Relaxed structures: Zr2Sn

Films of Zr2Sn with (100) faces were cut to different thicknesses. Each has the bulk's composition, and bare surfaces. The in-plane lattice was held at the bulk's, and all atoms relaxed.

Zr2Sn (P4/nmm), relaxed in r2SCAN+rVV10:
{"group": "P4/nmm", "origin": 2, "cell": {"a": 4.118, "c": 8.054}, "sites": [["Sn", "2c", 0.25, 0.25, 0.2766], ["Zr", "2a", 0.25, 0.75, 0], ["Zr", "2c", 0.25, 0.25, 0.6424]]}

The (100) surface of Zr2Sn (P4/nmm), 4.1 Å film, relaxed in r2SCAN:
6
Lattice="4.1336 0 0 0 8.0725 0 0 0 15.0362" pbc="T T F"
Sn 0 2.111 6.274
Zr 2.067 7.835 6.482
Zr 0 5.136 6.929
Zr 2.067 2.936 8.108
Zr 0 0.237 8.554
Sn 2.067 5.962 8.762

The (100) surface of Zr2Sn (P4/nmm), 4.1 Å film, relaxed in PBEsol:
6
Lattice="4.0715 0 0 0 8.0353 0 0 0 15.0362" pbc="T T F"
Sn 0 2.062 6.241
Zr 2.036 7.8 6.478
Zr 0 5.121 6.967
Zr 2.036 2.914 8.069
Zr 0 0.235 8.558
Sn 2.036 5.973 8.795

The (100) surface of Zr2Sn (P4/nmm), 4.1 Å film, relaxed in r2SCAN+rVV10:
6
Lattice="4.1192 0 0 0 8.0515 0 0 0 15.0362" pbc="T T F"
Sn 0 2.101 6.273
Zr 2.06 7.813 6.477
Zr 0 5.124 6.926
Zr 2.06 2.928 8.111
Zr 0 0.239 8.559
Sn 2.06 5.951 8.763

The (100) surface of Zr2Sn (P4/nmm), 6.1 Å film, relaxed in r2SCAN:
9
Lattice="4.1336 0 0 0 8.0725 0 0 0 17.0723" pbc="T T F"
Zr 2.067 0.022 6.346
Sn 0 2.179 6.373
Zr 0 5.074 6.858
Zr 0 0.033 8.536
Zr 2.067 2.938 8.536
Sn 2.067 6.018 8.536
Zr 0 5.074 10.214
Zr 2.067 0.022 10.727
Sn 0 2.179 10.7

The (100) surface of Zr2Sn (P4/nmm), 6.1 Å film, relaxed in PBEsol:
9
Lattice="4.0715 0 0 0 8.0353 0 0 0 17.0723" pbc="T T F"
Sn 0 2.17 6.423
Zr 2.036 8.017 6.376
Zr 0 5.063 6.842
Zr 0 0.03 8.536
Zr 2.036 2.98 8.536
Sn 2.036 5.993 8.536
Zr 0 5.063 10.23
Sn 0 2.17 10.649
Zr 2.036 8.017 10.696

The (100) surface of Zr2Sn (P4/nmm), 6.1 Å film, relaxed in r2SCAN+rVV10:
9
Lattice="4.1192 0 0 0 8.0515 0 0 0 17.0723" pbc="T T F"
Zr 2.06 0.011 6.342
Sn 0 2.176 6.38
Zr 0 5.07 6.846
Zr 0 0.034 8.536
Zr 2.06 2.933 8.536
Sn 2.06 6 8.536
Zr 0 5.07 10.227
Zr 2.06 0.011 10.731
Sn 0 2.176 10.693

The (100) surface of Zr2Sn (P4/nmm), 8.1 Å film, relaxed in r2SCAN:
12
Lattice="4.1336 0 0 0 8.0725 0 0 0 19.1085" pbc="T T F"
Sn 0 2.132 6.324
Zr 2.067 7.93 6.321
Zr 0 5.108 6.744
Zr 2.067 2.847 8.431
Zr 0 8.057 8.444
Sn 2.067 5.848 8.604
Sn 0 2.225 10.505
Zr 2.067 0.016 10.664
Zr 0 5.226 10.678
Zr 2.067 2.965 12.364
Zr 0 0.142 12.788
Sn 2.067 5.94 12.784

The (100) surface of Zr2Sn (P4/nmm), 8.1 Å film, relaxed in PBEsol:
12
Lattice="4.0715 0 0 0 8.0353 0 0 0 19.1085" pbc="T T F"
Sn 0 2.082 6.355
Zr 2.036 7.833 6.372
Zr 0 5.036 6.791
Zr 2.036 2.87 8.443
Zr 0 8.007 8.469
Sn 2.036 5.825 8.636
Sn 0 2.21 10.473
Zr 2.036 0.028 10.639
Zr 0 5.166 10.666
Zr 2.036 3 12.317
Zr 0 0.203 12.736
Sn 2.036 5.953 12.753

The (100) surface of Zr2Sn (P4/nmm), 8.1 Å film, relaxed in r2SCAN+rVV10:
12
Lattice="4.1192 0 0 0 8.0515 0 0 0 19.1085" pbc="T T F"
Sn 0 2.125 6.331
Zr 2.06 7.903 6.322
Zr 0 5.094 6.745
Zr 2.06 2.843 8.437
Zr 0 8.036 8.447
Sn 2.06 5.833 8.607
Sn 0 2.218 10.501
Zr 2.06 0.016 10.661
Zr 0 5.208 10.672
Zr 2.06 2.958 12.364
Zr 0 0.149 12.786
Sn 2.06 5.927 12.777

The (100) surface of Zr2Sn (P4/nmm), 10.2 Å film, relaxed in r2SCAN:
15
Lattice="4.1336 0 0 0 8.0725 0 0 0 21.1447" pbc="T T F"
Sn 0 2.19 6.337
Zr 2.067 7.988 6.305
Zr 0 5.161 6.683
Zr 0 0.026 8.452
Zr 2.067 2.879 8.474
Sn 2.067 5.884 8.539
Zr 2.067 0.054 10.572
Sn 0 2.278 10.572
Zr 0 5.244 10.572
Sn 2.067 5.884 12.606
Zr 0 0.026 12.693
Zr 2.067 2.879 12.67
Zr 0 5.161 14.462
Sn 0 2.19 14.808
Zr 2.067 7.988 14.839

The (100) surface of Zr2Sn (P4/nmm), 10.2 Å film, relaxed in PBEsol:
15
Lattice="4.0715 0 0 0 8.0353 0 0 0 21.1447" pbc="T T F"
Sn 0 2.154 6.385
Zr 2.036 7.91 6.373
Zr 0 5.096 6.756
Zr 0 0.038 8.496
Zr 2.036 2.921 8.498
Sn 2.036 5.887 8.586
Zr 2.036 0.083 10.572
Sn 0 2.284 10.572
Zr 0 5.196 10.572
Zr 0 0.038 12.649
Zr 2.036 2.921 12.647
Sn 2.036 5.887 12.558
Zr 0 5.096 14.388
Sn 0 2.154 14.76
Zr 2.036 7.91 14.772

The (100) surface of Zr2Sn (P4/nmm), 10.2 Å film, relaxed in r2SCAN+rVV10:
15
Lattice="4.1192 0 0 0 8.0515 0 0 0 21.1447" pbc="T T F"
Sn 0 2.183 6.35
Zr 2.06 7.958 6.309
Zr 0 5.149 6.683
Zr 0 0.027 8.46
Zr 2.06 2.876 8.484
Sn 2.06 5.871 8.544
Zr 2.06 0.056 10.572
Sn 0 2.274 10.572
Zr 0 5.228 10.572
Sn 2.06 5.871 12.601
Zr 0 0.027 12.685
Zr 2.06 2.876 12.66
Zr 0 5.149 14.462
Sn 0 2.183 14.795
Zr 2.06 7.958 14.835
